Relaxed structures: LaAlO3

In LaAlO3, every La atom was replaced by Sc, Y, Lu or Bi. Each began in the structure of LaAlO3, and the atoms and the lattice relaxed within its symmetry.

ScAlO3 (Imma), unstable to distortion according to a learned potential, relaxed in r2SCAN (VASP):
{"group": "Imma", "cell": {"a": 5.12, "b": 7.393, "c": 5.015}, "sites": [["Al", "4b", 0, 0, 0.5], ["O", "4e", 0, 0.25, 0.625], ["O", "8g", 0.25, 0.0677, 0.25], ["Sc", "4e", 0, 0.25, 0.0314]]}

BiAlO3 (Imma), unstable to distortion according to a learned potential, relaxed in r2SCAN (VASP):
{"group": "Imma", "cell": {"a": 5.326, "b": 7.528, "c": 5.375}, "sites": [["Al", "4b", 0, 0, 0.5], ["Bi", "4e", 0, 0.25, 0.9854], ["O", "4e", 0, 0.25, 0.435], ["O", "8g", 0.25, 0.0387, 0.75]]}

BiAlO3 (Imma), unstable to distortion according to a learned potential, relaxed in PBEsol (VASP):
{"group": "Imma", "cell": {"a": 5.318, "b": 7.524, "c": 5.372}, "sites": [["Al", "4b", 0, 0, 0.5], ["Bi", "4e", 0, 0.25, 0.9863], ["O", "4e", 0, 0.25, 0.4335], ["O", "8g", 0.25, 0.039, 0.75]]}

YAlO3 (Imma), held on the lattice of LaAlO3, relaxed in r2SCAN (VASP):
{"group": "Imma", "cell": {"a": 5.355, "b": 7.565, "c": 5.37}, "sites": [["Al", "4b", 0, 0, 0.5], ["O", "4e", 0, 0.25, 0.4069], ["O", "8g", 0.25, 0.0514, 0.75], ["Y", "4e", 0, 0.25, 0.9837]]}

YAlO3 (Imma), held on the lattice of LaAlO3, relaxed in PBEsol (VASP):
{"group": "Imma", "cell": {"a": 5.339, "b": 7.539, "c": 5.364}, "sites": [["Al", "4b", 0, 0, 0.5], ["O", "4e", 0, 0.25, 0.4038], ["O", "8g", 0.25, 0.0535, 0.75], ["Y", "4e", 0, 0.25, 0.9823]]}
